Hf3Zr2S4Se6 (Cm)

The starting structure is that of HfSe2 (P-3m1), with 2/5 of the Hf replaced by Zr and 2/5 of the Se replaced by S in one ordered arrangement.

We optimised the atoms and lattice with plane-wave HSE06+D3 in VASP, keeping the symmetry. We then ran r2SCAN+D3(BJ)+SOC (our DFT code) on the result. For comparison we relaxed it with r2SCAN+D3(BJ) (our DFT code).

Computing times, on virtual CPUs of a shared Intel Xeon server
Method | k-points | One run
HSE06+D3 (VASP) | 3×3×1 | not given
r2SCAN+D3(BJ) (our DFT code) | 7×7×2 | 2.3 min on 4 CPUs
r2SCAN+D3(BJ)+SOC (our DFT code) | 7×7×2 | 6.6 min on 6 CPUs
sX-LDA (VASP) | 4×4×1 | not given
One run is the wall time to compute the 15-atom cell from scratch, at fixed geometry with those k-points, plus any analysis of its bands, orbitals and charges, which differs between methods. Semilocal runs correct the energies, forces and stresses of HSE06+D3 (VASP) for a coarse k-mesh, and a single run's time leaves them out.

The formation energy's elemental references include the S8 molecule. HSE06+D3 (VASP): In tests on layered crystals, this functional mostly had a layer's own lattice within 1%, but put the layers 2 to 3% too far apart. The HSE06+D3 k-mesh is coarse, which can put its gap about 0.1 eV off.

The crystal is monoclinic (Cm). Its primitive cell in extended XYZ format, in Å:
15
Lattice="0 -3.7049 0 -7.0172 1.8525 0.0347 0.2709 0 -14.2405" pbc="T T T"
S -5.98 0 -12.529
S -1.847 -1.852 -6.991
S -3.397 -1.852 -10.12
S -0.394 0 -9.781
Se -2.114 0 -12.994
Se -0.885 -1.852 -1.634
Se -4.624 -1.852 -1.141
Se -6.452 -1.852 -4.477
Se -3.168 0 -4.021
Se -5.005 0 -7.406
Zr -6.712 -1.852 -14.128
Zr -4.062 -1.852 -5.72
Hf -5.546 0 -2.812
Hf -2.612 0 -8.563
Hf -1.174 -1.852 -11.329

At 0 K, rVV10 in our DFT code finds no imaginary vibration at the zone centre.

Method | Band gap (eV) | Formation energy (eV/atom) | Volume per atom (Å³) | Harmonic-mean hole mass (m_e)
HSE06+D3 | 1.28 | n/a | 24.68 | n/a
r2SCAN+D3(BJ) | 0.87 | −1.691 | 24.29 | 0.68
r2SCAN+D3(BJ)+SOC | 0.75 | n/a | n/a | 0.30

In HSE06+D3 the valence edge is mainly Se p. Local-orbital LDA in the program GPAW disagrees on the band gap, giving 0.37 eV.